Relaxed structures: Y3ScO

In Y3ScO, a fraction x of the Sc atoms was replaced by Lu. Every composition used one cell of 10 atoms with 2 of these sites, and the atoms and the lattice relaxed.

Y3ScO (Pm-3m), relaxed in rVV10 (VASP):
{"group": "Pm-3m", "cell": {"a": 4.878}, "sites": [["O", "1b", 0.5, 0.5, 0.5], ["Sc", "1a", 0, 0, 0], ["Y", "3c", 0, 0.5, 0.5]]}

Y3ScO (Pm-3m), relaxed in LAK (VASP):
{"group": "Pm-3m", "cell": {"a": 4.957}, "sites": [["O", "1b", 0.5, 0.5, 0.5], ["Sc", "1a", 0, 0, 0], ["Y", "3c", 0, 0.5, 0.5]]}

Y3ScO (Pm-3m), relaxed in OFR2 (VASP):
{"group": "Pm-3m", "cell": {"a": 4.833}, "sites": [["O", "1b", 0.5, 0.5, 0.5], ["Sc", "1a", 0, 0, 0], ["Y", "3c", 0, 0.5, 0.5]]}

Y3ScO (Pm-3m), relaxed in HSEsol (our DFT code):
{"group": "Pm-3m", "cell": {"a": 4.826}, "sites": [["O", "1b", 0.5, 0.5, 0.5], ["Sc", "1a", 0, 0, 0], ["Y", "3c", 0, 0.5, 0.5]]}

Y6LuScO2 (Fm-3m), relaxed in PBEsol (our DFT code):
{"group": "Fm-3m", "cell": {"a": 9.642}, "sites": [["Lu", "4a", 0, 0, 0], ["O", "8c", 0.25, 0.25, 0.25], ["Sc", "4b", 0, 0, 0.5], ["Y", "24d", 0, 0.25, 0.25]]}

Y6LuScO2 (Fm-3m), relaxed in rVV10 (VASP):
{"group": "Fm-3m", "cell": {"a": 9.804}, "sites": [["Lu", "4a", 0, 0, 0], ["O", "8c", 0.25, 0.25, 0.25], ["Sc", "4b", 0, 0, 0.5], ["Y", "24d", 0, 0.25, 0.25]]}

Y6LuScO2 (Fm-3m), relaxed in LAK (VASP):
{"group": "Fm-3m", "cell": {"a": 9.973}, "sites": [["Lu", "4a", 0, 0, 0], ["O", "8c", 0.25, 0.25, 0.25], ["Sc", "4b", 0, 0, 0.5], ["Y", "24d", 0, 0.25, 0.25]]}

Y6LuScO2 (Fm-3m), relaxed in OFR2 (VASP):
{"group": "Fm-3m", "cell": {"a": 9.708}, "sites": [["Lu", "4a", 0, 0, 0], ["O", "8c", 0.25, 0.25, 0.25], ["Sc", "4b", 0, 0, 0.5], ["Y", "24d", 0, 0.25, 0.25]]}

Y6LuScO2 (Fm-3m), relaxed in HSE06 (our DFT code):
{"group": "Fm-3m", "cell": {"a": 9.821}, "sites": [["Lu", "4a", 0, 0, 0], ["O", "8c", 0.25, 0.25, 0.25], ["Sc", "4b", 0, 0, 0.5], ["Y", "24d", 0, 0.25, 0.25]]}

Y6LuScO2 (Fm-3m), relaxed in HSEsol (our DFT code):
{"group": "Fm-3m", "cell": {"a": 9.703}, "sites": [["Lu", "4a", 0, 0, 0], ["O", "8c", 0.25, 0.25, 0.25], ["Sc", "4b", 0, 0, 0.5], ["Y", "24d", 0, 0.25, 0.25]]}

Y3LuO (Pm-3m), relaxed in r2SCAN (our DFT code):
{"group": "Pm-3m", "cell": {"a": 4.922}, "sites": [["Lu", "1a", 0, 0, 0], ["O", "1b", 0.5, 0.5, 0.5], ["Y", "3c", 0, 0.5, 0.5]]}

Y3LuO (Pm-3m), relaxed in PBEsol (our DFT code):
{"group": "Pm-3m", "cell": {"a": 4.842}, "sites": [["Lu", "1a", 0, 0, 0], ["O", "1b", 0.5, 0.5, 0.5], ["Y", "3c", 0, 0.5, 0.5]]}

Y3LuO (Pm-3m), relaxed in rVV10 (VASP):
{"group": "Pm-3m", "cell": {"a": 4.926}, "sites": [["Lu", "1a", 0, 0, 0], ["O", "1b", 0.5, 0.5, 0.5], ["Y", "3c", 0, 0.5, 0.5]]}

Y3LuO (Pm-3m), relaxed in OFR2 (VASP):
{"group": "Pm-3m", "cell": {"a": 4.874}, "sites": [["Lu", "1a", 0, 0, 0], ["O", "1b", 0.5, 0.5, 0.5], ["Y", "3c", 0, 0.5, 0.5]]}

Y3LuO (Pm-3m), relaxed in HSE06 (our DFT code):
{"group": "Pm-3m", "cell": {"a": 4.939}, "sites": [["Lu", "1a", 0, 0, 0], ["O", "1b", 0.5, 0.5, 0.5], ["Y", "3c", 0, 0.5, 0.5]]}

Y3LuO (Pm-3m), relaxed in HSEsol (our DFT code):
{"group": "Pm-3m", "cell": {"a": 4.877}, "sites": [["Lu", "1a", 0, 0, 0], ["O", "1b", 0.5, 0.5, 0.5], ["Y", "3c", 0, 0.5, 0.5]]}
